Relaxed structures: In6GaAlN8

A uniaxial stress strained In6GaAlN8 along [0001]. Positive strain is tensile. The atoms and the rest of the lattice relaxed, so that the only stress is the imposed one.

In6GaAlN8 (P3m1), -1.5% uniaxial strain along [0001], relaxed in PBEsol (VASP):
{"group": "P3m1", "cell": {"a": 6.894, "c": 5.485}, "sites": [["Al", "1a", 0, 0, 0.999], ["Ga", "1b", "1/3", "2/3", 0.4979], ["In", "3d", 0.0044, 0.5022, 0.9952], ["In", "3d", 0.326, 0.163, 0.4965], ["N", "1a", 0, 0, 0.3412], ["N", "1b", "1/3", "2/3", 0.8493], ["N", "3d", 0.0199, 0.51, 0.3886], ["N", "3d", 0.3058, 0.1529, 0.8905]]}

In6GaAlN8 (P3m1), -3% uniaxial strain along [0001], relaxed in PBEsol (VASP):
{"group": "P3m1", "cell": {"a": 6.924, "c": 5.401}, "sites": [["Al", "1a", 0, 0, 0.998], ["Ga", "1b", "1/3", "2/3", 0.4965], ["In", "3d", 0.0042, 0.5021, 0.9924], ["In", "3d", 0.3263, 0.1631, 0.4938], ["N", "1a", 0, 0, 0.3439], ["N", "1b", "1/3", "2/3", 0.8519], ["N", "3d", 0.0199, 0.51, 0.3908], ["N", "3d", 0.3058, 0.1529, 0.8927]]}

In6GaAlN8 (P3m1), -4.5% uniaxial strain along [0001], relaxed in PBEsol (VASP):
{"group": "P3m1", "cell": {"a": 6.956, "c": 5.318}, "sites": [["Al", "1a", 0, 0, 0.997], ["Ga", "1b", "1/3", "2/3", 0.495], ["In", "3d", 0.0039, 0.502, 0.9893], ["In", "3d", 0.3265, 0.1632, 0.4908], ["N", "1a", 0, 0, 0.3469], ["N", "1b", "1/3", "2/3", 0.8548], ["N", "3d", 0.0199, 0.5099, 0.3934], ["N", "3d", 0.3058, 0.1529, 0.8952]]}

In6GaAlN8 (P3m1), -4.5% uniaxial strain along [0001], other dimensions held, relaxed in PBEsol (VASP):
{"group": "P3m1", "cell": {"a": 6.866, "c": 5.318}, "sites": [["Al", "1a", 0, 0, 0.9972], ["Ga", "1b", "1/3", "2/3", 0.4954], ["In", "3d", 0.0036, 0.5018, 0.991], ["In", "3d", 0.3266, 0.1633, 0.4926], ["N", "1a", 0, 0, 0.345], ["N", "1b", "1/3", "2/3", 0.8531], ["N", "3d", 0.0199, 0.51, 0.3921], ["N", "3d", 0.3057, 0.1529, 0.8941]]}
